Relaxed structures: CaSe

In CaSe, every Se atom was replaced by O, S or Te. Each began in the structure of CaSe, and the atoms and the lattice relaxed within its symmetry.

CaSe (Fm-3m), relaxed in r2SCAN+D3(BJ) (GPAW):
{"group": "Fm-3m", "cell": {"a": 5.906}, "sites": [["Ca", "4a", 0, 0, 0], ["Se", "4b", 0, 0, 0.5]]}

CaO (Fm-3m), relaxed in r2SCAN+D3(BJ) (GPAW):
{"group": "Fm-3m", "cell": {"a": 4.786}, "sites": [["Ca", "4a", 0, 0, 0], ["O", "4b", 0, 0, 0.5]]}

CaS (Fm-3m), relaxed in r2SCAN+D3(BJ) (GPAW):
{"group": "Fm-3m", "cell": {"a": 5.671}, "sites": [["Ca", "4a", 0, 0, 0], ["S", "4b", 0, 0, 0.5]]}

CaS (Fm-3m), held on the lattice of CaSe, relaxed in PBEsol (VASP):
{"group": "Fm-3m", "cell": {"a": 5.876}, "sites": [["Ca", "4a", 0, 0, 0], ["S", "4b", 0, 0, 0.5]]}

CaS (Fm-3m), held on the lattice of CaSe, relaxed in r2SCAN+D3(BJ) (GPAW):
{"group": "Fm-3m", "cell": {"a": 5.906}, "sites": [["Ca", "4a", 0, 0, 0], ["S", "4b", 0, 0, 0.5]]}
